Tetragonal MnNi14Sn from first principles

The starting structure is a calculated one from the Alexandria database (agm005767960).

Method
We optimised the atoms and lattice with plane-wave r2SCAN in our DFT code, keeping the symmetry. We then ran the hybrid HSE06 (our DFT code) on the result. For comparison we relaxed it with PBEsol (our DFT code).

Computing times, on virtual CPUs of a shared AMD EPYC server
Method | k-points | One run
r2SCAN (our DFT code) | 6×6×4 | 1.9 min on 2 CPUs
r2SCAN (VASP) | 6×6×4 | not given
PBEsol (our DFT code) | 6×6×4 | 1.7 min on 1 CPU
r2SCAN+rVV10 (our DFT code) | 6×6×4 | 54 s on 2 CPUs
HSE06 (our DFT code) | 6×6×4 | 2 min on 16 CPUs
PBEsol+DMFT (w2dynamics) | 8×8×6 | not given
One run is the wall time to compute the 16-atom cell from scratch, at fixed geometry with those k-points, plus any analysis of its bands, orbitals and charges, which differs between methods. DMFT's k-points and times are for primitive cells, which can have fewer atoms, and one run covers its bands and all the iterations of its loop.

r2SCAN tends to overstate a metal's moments. The formation energy's elemental references include antiferromagnetic fcc Mn. HSE06 tends to make a metal's bands too wide and its moments too large, so a GGA is often nearer to measurement. The density of states is a broadened average over interpolated bands, and can be 20% or more from the value at the Fermi level itself. The spins were started parallel, and another order may lie lower.

Structure
The crystal is tetragonal (P4/mmm). Its primitive cell in fractional coordinates:
a, b, c = 5.029, 5.029, 7.105 Å; α, β, γ = 90°, 90°, 90°
Mn 0 0 0
Ni 0 0 0.5
Ni 0.5 0.5 0.5
Ni 0 0.5 0.5
Ni 0.5 0 0.5
Ni 0 0.5 0
Ni 0.5 0 0
Ni 0.2461 0.2461 0.2624
Ni 0.7539 0.7539 0.7376
Ni 0.7539 0.2461 0.2624
Ni 0.2461 0.7539 0.7376
Ni 0.7539 0.7539 0.2624
Ni 0.2461 0.2461 0.7376
Ni 0.2461 0.7539 0.2624
Ni 0.7539 0.2461 0.7376
Sn 0.5 0.5 0

Stability
At 0 K, PBEsol finds no imaginary vibration at the zone centre.

Properties
Property | r2SCAN | HSE06 | PBEsol
Formation energy (eV/atom) | −0.046 | n/a | −0.041
Spin moment per atom (μB) | 0.76 | 0.89 | 0.61
Volume per atom (Å³) | 11.23 | n/a | 11.02
Density of states within 0.4 eV of E_F (states/eV per atom) | 1.00 | 0.38 | 1.36
Highest phonon at Γ (cm⁻¹) | n/a | n/a | 311

It has no band gap in r2SCAN, and the states at the Fermi level are mainly Ni d. It has none in HSE06 either. Dynamical mean-field theory (PBEsol+DMFT in w2dynamics; U = 6 eV and J = 0.76 eV on Mn d; U = 8.5 eV and J = 0.93 eV on Ni d) describes the paramagnet at 600 K. Such results depend on U and J. The paramagnet is a metal whose carriers scatter off the localised d electrons of Mn, so no mass enhancement is given. It has unscreened d moments of up to 3.7 μB.